Relaxed structures: AgCu2Cl4

In AgCu2Cl4 at 1 GPa, every Cl atom was replaced by F, Br or I. Each began in the structure of AgCu2Cl4, and the atoms and the lattice relaxed at 1 GPa within its symmetry.

AgCu2Cl4 (P-42m), at 1 GPa, relaxed in BEEF-vdW (VASP):
{"group": "P-42m", "cell": {"a": 5.314, "c": 6.035}, "sites": [["Ag", "1a", 0, 0, 0], ["Cl", "4n", 0.2653, 0.2653, 0.2748], ["Cu", "2f", 0, 0.5, 0.5]]}

AgCu2F4 (P-42m), at 1 GPa, spin-polarized, relaxed in r2SCAN (VASP):
{"group": "P-42m", "cell": {"a": 4.308, "c": 6.177}, "sites": [["Ag", "1a", 0, 0, 0], ["Cu", "2f", 0, 0.5, 0.5], ["F", "4n", 0.2239, 0.2239, 0.3003]]}

AgCu2F4 (P-42m), at 1 GPa, spin-polarized, relaxed in PBEsol (VASP):
{"group": "P-42m", "cell": {"a": 4.28, "c": 6.111}, "sites": [["Ag", "1a", 0, 0, 0], ["Cu", "2f", 0, 0.5, 0.5], ["F", "4n", 0.2297, 0.2297, 0.296]]}

AgCu2Br4 (P-42m), at 1 GPa, relaxed in r2SCAN (VASP):
{"group": "P-42m", "cell": {"a": 5.513, "c": 5.986}, "sites": [["Ag", "1a", 0, 0, 0], ["Br", "4n", 0.2689, 0.2689, 0.2651], ["Cu", "2f", 0, 0.5, 0.5]]}

AgCu2Br4 (P-42m), at 1 GPa, relaxed in PBEsol (VASP):
{"group": "P-42m", "cell": {"a": 5.454, "c": 5.854}, "sites": [["Ag", "1a", 0, 0, 0], ["Br", "4n", 0.2703, 0.2703, 0.2619], ["Cu", "2f", 0, 0.5, 0.5]]}

AgCu2I4 (P-42m), at 1 GPa, relaxed in r2SCAN (VASP):
{"group": "P-42m", "cell": {"a": 5.935, "c": 6.209}, "sites": [["Ag", "1a", 0, 0, 0], ["Cu", "2f", 0, 0.5, 0.5], ["I", "4n", 0.2665, 0.2665, 0.2605]]}

AgCu2I4 (P-42m), at 1 GPa, relaxed in PBEsol (VASP):
{"group": "P-42m", "cell": {"a": 5.851, "c": 6.058}, "sites": [["Ag", "1a", 0, 0, 0], ["Cu", "2f", 0, 0.5, 0.5], ["I", "4n", 0.2693, 0.2693, 0.2564]]}

AgCu2I4 (P-42m), at 1 GPa, relaxed in BEEF-vdW (VASP):
{"group": "P-42m", "cell": {"a": 6.04, "c": 6.367}, "sites": [["Ag", "1a", 0, 0, 0], ["Cu", "2f", 0, 0.5, 0.5], ["I", "4n", 0.267, 0.267, 0.2608]]}
